Ti6NbMo2Ni3 (Cmmm)

This crystal was built from Ti2NbNi (P4/mmm) by replacing 66.7% of the Nb by Mo in an ordered pattern.

Method
The geometry is from r2SCAN (500 eV cutoff) under symmetry constraints. Values from the hybrid HSE06, PBEsol and the machine-learned potential PET-OMat-S follow a separate relaxation.

Computing times, on virtual CPUs of a shared AMD EPYC server
Method | k-points | One run
r2SCAN | 8×5×8 | 98 s on 1 CPU
PBEsol | 8×5×8 | 66 s on 1 CPU
r2SCAN+rVV10 | 8×5×8 | 91 s on 1 CPU
HSE06 | 8×5×8 | 75 s on 12 CPUs
HISS | 8×5×8 | 91 s on 12 CPUs
PET-OMat-S | n/a | 1 s on 1 CPU
One run is the wall time to compute the 12-atom cell from scratch, at fixed geometry with those k-points, plus any analysis of its bands, orbitals and charges, which differs between methods.

The properties listed below are for a state with no moment on Ni. HSE06 tends to make a metal's bands too wide and its moments too large, so a GGA is often nearer to measurement. The density of states is a broadened average over interpolated bands, and can be 20% or more from the value at the Fermi level itself.

Structure
The crystal is orthorhombic (Cmmm). Its primitive cell in POSCAR format:
Ti6NbMo2Ni3
1.0
-3.1193 -3.1193 0
0 0 -6.0891
6.2396 -3.1203 0
Ti Ni Nb Mo
6 3 1 2
Direct
0 0.7417 0
0.3307 0.7447 0.6613
0.6693 0.7447 0.3387
0 0.2583 0
0.3307 0.2553 0.6613
0.6693 0.2553 0.3387
0.5 0.5 0
0.8328 0.5 0.6657
0.1672 0.5 0.3343
0.5 0 0
0.8347 0 0.6695
0.1653 0 0.3305

Properties
Formation energy (eV/atom): r2SCAN gives −0.219, HSE06 gives −0.183, PBEsol gives −0.244, PET-OMat-S gives −0.234
Volume per atom (Å³): r2SCAN gives 14.82, HSE06 gives 14.79, PBEsol gives 14.46, PET-OMat-S gives 15.01
Bulk modulus (GPa): PBEsol gives 168, PET-OMat-S gives 150
Density of states within 0.4 eV of E_F (states/eV per atom): r2SCAN gives 0.97, HSE06 gives 0.71, PBEsol gives 1.00
Shear modulus (GPa): PBEsol gives 55, PET-OMat-S gives 40
Debye temperature from elasticity (K): PBEsol gives 382, PET-OMat-S gives 330

It has no band gap in r2SCAN. It has none in HSE06 or HISS either.

Stability
At 0 K, r2SCAN finds no imaginary vibration at the zone centre. Its r2SCAN energy of mixing from Ti2NbNi and Ti2MoNi in the P4/mmm structure is +11 meV/atom.